Relaxed structures: CuInTe2

One point defect at a time was put into CuInTe2: Cu-on-Te antisite (next to 3 Cu and 1 In); Cu interstitial. The perfect cell has 32 atoms. Its lattice was held, and the atoms relaxed.

A neutral Cu interstitial in CuInTe2 (Pmn21), 32-atom cell, relaxed in r2SCAN:
33
Lattice="-8.8485 0 -6.2099 8.8485 0 -6.2099 0 -8.8718 6.2099" pbc="T T T"
Cu 2.121 -0.835 -9.371
Cu -2.212 -0.948 -9.185
Te 4.368 -0.834 -8.014
Te -4.437 -0.783 -7.945
Te 0.013 -0.783 -7.945
Te -0.016 -5.634 -7.661
In -4.461 -3.056 -6.401
In 0.037 -3.056 -6.401
In 4.404 -3.066 -6.351
Cu -0.061 -7.823 -6.183
Te 2.182 -7.858 -4.908
Te -2.212 -7.893 -4.701
Te -2.212 -2.992 -4.623
Te 6.636 -3 -4.557
Te -6.623 -3.049 -4.52
Te 2.199 -3.049 -4.52
In -6.622 -5.643 -3.258
In 2.198 -5.643 -3.258
In 6.636 -5.599 -3.314
In -2.212 -5.502 -3.25
Cu 2.303 -0.835 -3.162
Cu -2.212 -0.885 -3.145
Te 0.056 -0.834 -1.804
Te 4.44 -5.634 -1.452
Te -4.429 -5.63 -1.412
Te 0.005 -5.63 -1.412
Cu 6.636 -8.713 -0.935
In 0.02 -3.066 -0.141
Cu -4.432 -7.799 0.045
Cu 0.008 -7.799 0.045
Cu 4.486 -7.823 0.026
Te -2.212 -7.869 1.328
Te 2.242 -7.858 1.302

A neutral Cu interstitial in CuInTe2 (Pmn21), 32-atom cell, relaxed in PBEsol:
33
Lattice="-8.7747 0 -6.1476 8.7747 0 -6.1476 0 -8.7958 6.1476" pbc="T T T"
Cu 2.112 -0.814 -9.266
Cu -2.194 -0.948 -9.082
Te -4.4 -0.761 -7.872
Te 0.013 -0.761 -7.872
Te 4.333 -0.816 -7.949
Te -0.017 -5.619 -7.571
In -4.438 -3.043 -6.343
In 0.051 -3.043 -6.343
In 4.367 -3.046 -6.293
Cu -0.059 -7.763 -6.113
Te 2.165 -7.805 -4.876
Te -2.194 -7.841 -4.644
Te -2.194 -2.951 -4.58
Te -6.574 -2.999 -4.454
Te 2.186 -2.999 -4.454
Te 6.581 -2.957 -4.502
In 6.581 -5.549 -3.281
In -6.569 -5.591 -3.231
In 2.182 -5.591 -3.231
In -2.194 -5.442 -3.224
Cu -2.194 -0.886 -3.112
Cu 2.275 -0.814 -3.118
Te 0.054 -0.816 -1.801
Te -4.387 -5.607 -1.39
Te 0 -5.607 -1.39
Te 4.404 -5.619 -1.423
Cu 6.581 -8.569 -0.956
In 0.021 -3.046 -0.145
Cu 4.446 -7.763 0.034
Cu -4.392 -7.732 0.049
Cu 0.005 -7.732 0.049
Te -2.194 -7.82 1.306
Te 2.223 -7.805 1.271
